Computed properties of CoPt6Ni (P4/mmm)

CoPt6Ni was modelled from RuIr6Ni (P4/mmm) by replacing Ir by Pt, then replacing Ru by Co.

Method
VASP relaxed the cell in PBEsol, with PBE PAW potentials (Co, Ni, Pt), a 500 eV cutoff, Gaussian smearing of 0.1 eV. That geometry also served for the hybrid HSE06 (our DFT code).

Computing times, on virtual CPUs of a shared Intel Xeon server
Method | k-points | One run
PBEsol (VASP) | 10×10×5 | not given
r2SCAN (our DFT code) | 10×10×5 | 3.1 min on 1 CPU
HISS (our DFT code) | 8×8×4 | 78 s on 8 CPUs
HSE06 (our DFT code) | 8×8×4 | 1.7 min on 8 CPUs
PBEsol+DMFT (w2dynamics) | 10×10×6 | not given
One run is the wall time to compute the 8-atom cell from scratch, at fixed geometry with those k-points, plus any analysis of its bands, orbitals and charges, which differs between methods. DMFT's k-points and times are for primitive cells, which can have fewer atoms, and one run covers its bands and all the iterations of its loop.

The anisotropy is the energy with the spins across an axis, as a mean over such directions, less that with them along it. Here that axis is the crystal's main axis of symmetry. It is the spin-orbit part alone, with no dipolar or shape energy, for a perfectly ordered crystal at 0 K, from the magnetic force theorem on a finer k-mesh than the one listed (in the first method, 17×17×9). In tests on 17 metals, PBEsol gave the measured sign for 16, but came within a factor of two for only 10. HSE06 tends to make a metal's bands too wide and its moments too large, so a GGA is often nearer to measurement. The spins were started parallel, and another order may lie lower.

Properties
Formation energy (eV/atom): PBEsol gives −0.066
Spin moment per atom (μB): PBEsol gives 0.50, HSE06 gives 0.52
Volume per atom (Å³): PBEsol gives 14.00
Magnetocrystalline anisotropy (positive for an easy axis), in meV/atom: PBEsol gives 0.006

It has no band gap in PBEsol. It has none in HISS or HSE06 either. r2SCAN in our DFT code disagrees on the magnetocrystalline anisotropy (positive for an easy axis), giving −0.059 meV/atom. Dynamical mean-field theory (PBEsol+DMFT in w2dynamics; U = 7.3 eV and J = 0.88 eV on Co d; U = 8.5 eV and J = 0.93 eV on Ni d) describes the paramagnet at 600 K. Such results depend on U and J. The paramagnet is a metal whose quasiparticles are damped, so its mass enhancement is rough. It has a mass enhancement of 2.5 and unscreened d moments of up to 1.7 μB.

Stability
At 0 K, PBEsol in our DFT code finds no imaginary vibration at the zone centre.

Structure
The crystal is tetragonal (P4/mmm). Its primitive cell in extended XYZ format, in Å:
8
Lattice="3.8239 0 0 0 3.8239 0 0 0 7.6571" pbc="T T T"
Ni 0 0 0
Co 0 0 3.829
Pt 1.912 1.912 0
Pt 1.912 1.912 3.829
Pt 0 1.912 1.922
Pt 0 1.912 5.735
Pt 1.912 0 1.922
Pt 1.912 0 5.735